Crystal record: LuInPbCl6 (P312)

LuInPbCl6 was built from ScInPbBr6 (P312) by replacing Br by Cl, then replacing Sc by Lu.

How was it computed?
Structure relaxed by HSE06 in the program VASP. Also run on that structure: SCAN (GPAW). Relaxed separately: r2SCAN (VASP) and the machine-learned potential SevenNet-0.

Computing times, on virtual CPUs of a shared AMD EPYC server
Method | k-points | One run
HSE06 (VASP) | 3×3×3 | not given
r2SCAN (VASP) | 4×4×4 | not given
SCAN (GPAW) | 4×4×4 | 3.9 min on 8 CPUs
r2SCAN0 (VASP) | 2×2×2 | not given
HSE06+BSE (VASP) | 5×5×4 | not given
SevenNet-0 | n/a | under 1 s on 1 CPU
One run is the wall time to compute the 9-atom cell from scratch, at fixed geometry with those k-points, plus any analysis of its bands, orbitals and charges, which differs between methods. Semilocal runs correct the energies, forces and stresses of HSE06 (VASP) for a coarse k-mesh, and a single run's time leaves them out. The time of a method with +BSE in its name includes its semilocal bands and screening, but not the run whose gap it borrows.

Spin-orbit coupling is left out of the properties listed below, though the crystal holds Pb. The HSE06 k-mesh is coarse, which can put its gap about 0.05 eV off.

Where are the atoms?
The crystal is trigonal (P312). Its primitive cell in POSCAR format:
LuInPbCl6
1.0
0 6.2834 3.6277
0 -6.2834 3.6277
6.7706 0 0
Lu Cl In Pb
1 6 1 1
Direct
0.3333 0.6667 0
0.0483 0.3636 0.2211
0.6364 0.6847 0.2211
0.3153 0.9517 0.2211
0.6364 0.9517 0.7789
0.3153 0.3636 0.7789
0.0483 0.6847 0.7789
0.6667 0.3333 0.5
0 0 0

Lu has 6 Cl at 2.61 Å; In has 6 Cl at 3.27 Å; Pb has 6 Cl at 2.90 Å.

What does the calculation predict?
Band gap (eV): HSE06 gives 4.70, r2SCAN gives 3.97, SCAN gives 4.15
Formation energy (eV/atom): HSE06 gives −1.685, r2SCAN gives −1.799, SevenNet-0 gives −1.680
Volume per atom (Å³): HSE06 gives 34.30, r2SCAN gives 32.84, SevenNet-0 gives 34.13
Bulk modulus (GPa): SevenNet-0 gives 17

In HSE06 the gap is nearly direct; the valence edge is mainly Cl p and In s; the conduction edge is mainly Pb p and In p. TASK in the program GPAW has no result, as it didn't converge within the allowed steps.

What is known of its stability?
At 0 K, SevenNet-0 finds no imaginary vibration in a supercell of 72 atoms.